Relaxed structures: SiS2

Superlattices of SiS2 and GeS2 were built with (110) interfaces. Each has n planes of Si and then n of Ge, and n was varied. Each stands free: its atoms and lattice relaxed, so the two kinds of layer share one in-plane lattice. The two pure crystals are given unstrained, in the same structure.

SiS2 (I-42d), relaxed in r2SCAN (VASP):
{"group": "I-42d", "cell": {"a": 5.545, "c": 8.695}, "sites": [["S", "8d", 0.2178, 0.75, 0.125], ["Si", "4a", 0, 0, 0]]}

SiS2 (I-42d), relaxed in WC (GPAW):
{"group": "I-42d", "cell": {"a": 5.492, "c": 8.62}, "sites": [["S", "8d", 0.2267, 0.75, 0.125], ["Si", "4a", 0, 0, 0]]}

SiS2 (I-42d), relaxed in optB88-vdW (SIESTA):
{"group": "I-42d", "cell": {"a": 5.397, "c": 9.026}, "sites": [["S", "8d", 0.2384, 0.75, 0.125], ["Si", "4a", 0, 0, 0]]}

SiGeS4 (I-4), 1 + 1 superlattice, relaxed in r2SCAN (VASP):
{"group": "I-4", "cell": {"a": 5.609, "c": 8.845}, "sites": [["Ge", "2d", 0, 0.5, 0.75], ["S", "8g", 0.2234, 0.7594, 0.8788], ["Si", "2a", 0, 0, 0]]}

SiGeS4 (I-4), 1 + 1 superlattice, relaxed in PBEsol (VASP):
{"group": "I-4", "cell": {"a": 5.542, "c": 8.795}, "sites": [["Ge", "2d", 0, 0.5, 0.75], ["S", "8g", 0.2313, 0.7593, 0.879], ["Si", "2a", 0, 0, 0]]}

SiGeS4 (I-4), 1 + 1 superlattice, relaxed in WC (GPAW):
{"group": "I-4", "cell": {"a": 5.544, "c": 8.802}, "sites": [["Ge", "2d", 0, 0.5, 0.75], ["S", "8g", 0.2328, 0.7598, 0.8791], ["Si", "2a", 0, 0, 0]]}

SiGeS4 (I-4), 1 + 1 superlattice, relaxed in rSCAN (GPAW):
{"group": "I-4", "cell": {"a": 5.593, "c": 8.853}, "sites": [["Ge", "2d", 0, 0.5, 0.75], ["S", "8g", 0.2249, 0.7593, 0.8787], ["Si", "2a", 0, 0, 0]]}

SiGeS4 (I-4), 1 + 1 superlattice, relaxed in HSE06 (VASP):
{"group": "I-4", "cell": {"a": 5.646, "c": 8.826}, "sites": [["Ge", "2d", 0, 0.5, 0.75], ["S", "8g", 0.2189, 0.759, 0.8787], ["Si", "2a", 0, 0, 0]]}

SiGeS4 (I-4), 1 + 1 superlattice, relaxed in optB88-vdW (SIESTA) (doubtful: it relaxed to a cell whose proportions differ from the given one's by over 8%):
{"group": "I-4", "cell": {"a": 5.429, "c": 9.309}, "sites": [["Ge", "2d", 0, 0.5, 0.75], ["S", "8g", 0.2381, 0.2467, 0.1208], ["Si", "2a", 0, 0, 0]]}

SiGeS4 (Pc), 2 + 2 superlattice, relaxed in PBEsol (VASP):
{"group": "Pc", "cell": {"a": 5.889, "b": 7.849, "c": 5.886, "beta": 96.48}, "sites": [["Ge", "2a", 0.4995, 0.1285, 0.4947], ["S", "2a", 0.3576, 0.3716, 0.6176], ["S", "2a", 0.3828, 0.12, 0.1222], ["S", "2a", 0.8732, 0.141, 0.6145], ["S", "2a", 0.8866, 0.389, 0.1459], ["Si", "2a", 0.0004, 0.3783, 0.5051]]}

SiGeS4 (Pc), 2 + 2 superlattice, relaxed in HSE06 (VASP):
{"group": "Pc", "cell": {"a": 5.952, "b": 7.997, "c": 5.949, "beta": 95.66}, "sites": [["Ge", "2a", 0.4996, 0.1289, 0.495], ["S", "2a", 0.3517, 0.3657, 0.6108], ["S", "2a", 0.3898, 0.1136, 0.1287], ["S", "2a", 0.8667, 0.1474, 0.6083], ["S", "2a", 0.8919, 0.3954, 0.1522], ["Si", "2a", 0.0003, 0.3785, 0.5049]]}

GeS2 (I-42d), relaxed in rSCAN (GPAW):
{"group": "I-42d", "cell": {"a": 5.644, "c": 9.033}, "sites": [["Ge", "4a", 0, 0, 0], ["S", "8d", 0.2307, 0.75, 0.125]]}

GeS2 (I-42d), relaxed in optB88-vdW (SIESTA) (doubtful: it relaxed to a cell whose proportions differ from the given one's by over 8%):
{"group": "I-42d", "cell": {"a": 5.438, "c": 9.64}, "sites": [["Ge", "4a", 0, 0, 0], ["S", "8d", 0.244, 0.75, 0.625]]}
